Relaxed structures: InGaZnO4

In InGaZnO4, one O atom in 16 (next to 3 In and 1 Zn) was replaced by H, N or F. All runs used one cell of 28 atoms, in which the atoms and the lattice relaxed.

H substituting for O (next to 3 In and 1 Zn) in InGaZnO4 (R3m), 1 in 16, relaxed in PBE:
{"group": "R3m", "cell": {"a": 6.76, "c": 26.097}, "sites": [["Ga", "3a", 0, 0, 0.2106], ["Ga", "9b", 0.0002, 0.5001, 0.2127], ["H", "3a", 0, 0, 0.7128], ["In", "3a", 0, 0, 0.998], ["In", "9b", 0.0095, 0.5048, 0.995], ["O", "3a", 0, 0, 0.135], ["O", "3a", 0, 0, 0.2866], ["O", "3a", 0, 0, 0.8822], ["O", "9b", 0.0084, 0.5042, 0.2907], ["O", "9b", 0.1675, 0.3349, 0.2118], ["O", "9b", 0.1684, 0.3367, 0.0377], ["O", "9b", 0.1688, 0.3377, 0.4691], ["Zn", "3a", 0, 0, 0.78], ["Zn", "9b", 0.1675, 0.335, 0.1146]]}

N substituting for O (next to 3 In and 1 Zn) in InGaZnO4 (R3m), 1 in 16, spin-polarized, relaxed in PBE:
{"group": "R3m", "cell": {"a": 6.707, "c": 26.252}, "sites": [["Ga", "3a", 0, 0, 0.213], ["Ga", "9b", 0.1669, 0.3338, 0.5462], ["In", "3a", 0, 0, 0.997], ["In", "9b", 0.1673, 0.3346, 0.3301], ["N", "3a", 0, 0, 0.7059], ["O", "3a", 0, 0, 0.1366], ["O", "3a", 0, 0, 0.2896], ["O", "3a", 0, 0, 0.8775], ["O", "9b", 0.0006, 0.5003, 0.7049], ["O", "9b", 0.0011, 0.5005, 0.8795], ["O", "9b", 0.002, 0.501, 0.137], ["O", "9b", 0.1686, 0.3373, 0.6214], ["Zn", "3a", 0, 0, 0.78], ["Zn", "9b", 0.1667, 0.3334, 0.1144]]}

F substituting for O (next to 3 In and 1 Zn) in InGaZnO4 (R3m), 1 in 16, relaxed in PBE:
{"group": "R3m", "cell": {"a": 6.765, "c": 26.308}, "sites": [["F", "3a", 0, 0, 0.2914], ["Ga", "3a", 0, 0, 0.7899], ["Ga", "9b", 0.1683, 0.3366, 0.12], ["In", "3a", 0, 0, 0.0013], ["In", "9b", 0.172, 0.3439, 0.3396], ["O", "3a", 0, 0, 0.1207], ["O", "3a", 0, 0, 0.7141], ["O", "3a", 0, 0, 0.865], ["O", "9b", 0.0002, 0.5001, 0.1208], ["O", "9b", 0.0045, 0.5022, 0.2962], ["O", "9b", 0.1675, 0.335, 0.1967], ["O", "9b", 0.1692, 0.3384, 0.0433], ["Zn", "3a", 0, 0, 0.2093], ["Zn", "9b", 0.002, 0.501, 0.2197]]}
